Computed properties of Cd5Se4Te (Imm2)

The starting structure is that of CdSe (F-43m), with 1/5 of the Se replaced by Te in one ordered arrangement.

Method
PBEsol: plane-wave DFT (VASP), gave the structure
HSE06: hybrid DFT (VASP), at the PBEsol geometry
PET-OMAD-S: machine-learned potential, relaxed for itself
r2SCAN+D3(BJ): meta-GGA DFT (GPAW), at the PBEsol geometry

Computing times, on virtual CPUs of a shared server
Method | k-points | One run
PBEsol (VASP) | 6×6×6 | not given
r2SCAN+D3(BJ) (GPAW) | 6×6×6 | 35 min on 8 CPUs
HSE06 (VASP) | 3×3×3 | not given
PET-OMAD-S | n/a | under 1 s on 1 CPU
One run is the wall time to compute the 10-atom cell from scratch, at fixed geometry with those k-points, plus any analysis of its bands, orbitals and charges, which differs between methods.

Spin-orbit coupling is left out of the properties listed below, though the crystal holds Te.

Structure
The crystal is orthorhombic (Imm2). Its primitive cell in POSCAR format:
Cd5Se4Te
1.0
4.3672 0 0
0 0 -6.1567
2.1836 10.913 -3.0784
Se Cd Te
4 5 1
Direct
0.1032 0.3546 0.7936
0.703 0.9521 0.594
0.297 0.5461 0.406
0.8968 0.1482 0.2064
0 0.0278 0
0.606 0.6005 0.7879
0.1995 0.1913 0.601
0.8005 0.7923 0.399
0.394 0.3884 0.2121
0.5 0.7488 0

Properties
Property | Method and value
Band gap (eV) | PBEsol gives 0.29, HSE06 gives 1.31, r2SCAN+D3(BJ) gives 0.86
Formation energy (eV/atom) | PBEsol gives −0.517, PET-OMAD-S gives −0.521
Volume per atom (Å³) | PBEsol gives 29.34, PET-OMAD-S gives 29.27
Bulk modulus (GPa) | PET-OMAD-S gives 48
Shear modulus (GPa) | PET-OMAD-S gives 14
Debye temperature from elasticity (K) | PET-OMAD-S gives 173
Highest TO phonon at Γ (cm⁻¹) | PET-OMAD-S gives 190

The PBEsol gap is so narrow that the bands may be crossed or inverted. The force field Stillinger-Weber disagrees on the Debye temperature from elasticity, giving 238 K.

Stability
At 0 K, local-orbital optB88-vdW in the program CP2K finds no imaginary vibration at the zone centre.